Relaxed structures: InGaAsSb

In InGaAsSb, every As atom was replaced by N or P. Each began in the structure of InGaAsSb, and the atoms and the lattice relaxed within its symmetry.

InGaPSb (R3m), held on the lattice of InGaAsSb, relaxed in PBEsol (VASP):
{"group": "R3m", "cell": {"a": 4.316, "c": 21.128}, "sites": [["Ga", "3a", 0, 0, 0.5072], ["In", "3a", 0, 0, 0.9931], ["P", "3a", 0, 0, 0.6203], ["Sb", "3a", 0, 0, 0.1293]]}
